Trigonal In2GaPAs2 from first principles

The starting structure is that of InAs (F-43m), with 1/3 of the In replaced by Ga and 1/3 of the As replaced by P in one ordered arrangement.

We optimised the atoms and lattice with plane-wave PBE in Quantum ESPRESSO, keeping the symmetry. We then ran the hybrid HSE06 (VASP) and r2SCAN (VASP) on the result. For comparison we relaxed it with the machine-learned potential PET-OMat-S.

Computing times, on virtual CPUs of a shared server
Method | k-points | One run
PBE (Quantum ESPRESSO) | 10×10×4 | 9.3 min on 8 CPUs
r2SCAN (VASP) | 10×10×4 | not given
HSE06 (VASP) | 5×5×2 | not given
PET-OMat-S | n/a | under 1 s on 1 CPU
One run is the wall time to compute the 6-atom cell from scratch, at fixed geometry with those k-points, plus any analysis of its bands, orbitals and charges, which differs between methods.

The formation energy's elemental references include orthorhombic P.

Property | Method and value
Band gap (eV) | PBE gives 0.00, HSE06 gives 0.50, r2SCAN gives 0.16
Formation energy (eV/atom) | PBE gives −0.265, PET-OMat-S gives −0.255
Volume per atom (Å³) | PBE gives 26.59, PET-OMat-S gives 26.62
Bulk modulus (GPa) | PET-OMat-S gives 54
Highest TO phonon at Γ (cm⁻¹) | PET-OMat-S gives 325

It has no band gap in PBE.

At 0 K, local-orbital RPBE in the program SIESTA finds no imaginary vibration at the zone centre.

Trigonal, P3m1 (No. 156), with a = 4.218 Å, c = 10.353 Å
P 1b (1/3, 2/3, 0.3454)
Ga 1b (1/3, 2/3, 0.5763)
As 1a (0, 0, 0.0049), 1c (2/3, 1/3, 0.6514)
In 1c (2/3, 1/3, 0.9097), 1a (0, 0, 0.2623)

Ga has 3 As at 2.56 and 1 P at 2.39 Å.